Crystal record: LiGaVS4 (Imma)

The starting structure is that of LiGaVO4 (C2/c), with O replaced by S.

Method
The geometry is from PBEsol (GPAW, 500 eV cutoff) under symmetry constraints. Values from the machine-learned potential SevenNet-l3i5 follow a separate relaxation.

Computing times, on virtual CPUs of a shared server
Method | k-points | One run
PBEsol (GPAW) | 7×7×7 | 4.1 min on 8 CPUs
SevenNet-l3i5 | n/a | under 1 s on 1 CPU
One run is the wall time to compute the 14-atom cell from scratch, at fixed geometry with those k-points, plus any analysis of its bands, orbitals and charges, which differs between methods.

A machine-learned potential finds that this structure, once disturbed, distorts and gains at least 9 meV per atom. The formation energy's elemental references include the S8 molecule. Bulk LiGaVS4 was computed with parallel spins. At its relaxed geometry under PBEsol, one antiparallel start ends about 50 meV per magnetic atom higher, and no other order was tried. The k-mesh alone can make changes of about 3% in the density of states, so its trend here is hardly resolved.

Structure
The crystal is orthorhombic (Imma). Its primitive cell in fractional coordinates:
a, b, c = 7.165, 7.165, 6.714 Å; α, β, γ = 117.94°, 117.94°, 93.23°
Li 0.1221 0.8779 0.25
Li 0.8779 0.1221 0.75
S 0.7268 0.2732 0.4926
S 0.2732 0.7268 0.9926
S 0.7268 0.2732 0.0074
S 0.2732 0.7268 0.5074
S 0.2601 0.2755 0.5178
S 0.7245 0.7399 0.9822
S 0.2755 0.2601 0.0178
S 0.7399 0.7245 0.4822
V 0.5 0.5 0.5
V 0.5 0.5 0
Ga 0.5 0 0
Ga 0 0.5 0.5

Stability
At 0 K, SevenNet-l3i5 finds it unstable, with imaginary vibration at the zone centre (down to 129i cm⁻¹).

Properties
Property | Method and value
Formation energy (eV/atom) | PBEsol gives −0.852, SevenNet-l3i5 gives −0.813
Spin moment per atom (μB) | PBEsol gives 0.14
Volume per atom (Å³) | PBEsol gives 17.97, SevenNet-l3i5 gives 18.73
Bulk modulus (GPa) | SevenNet-l3i5 gives 58

It has no band gap in PBEsol, and the states at the Fermi level are mainly V d and S p.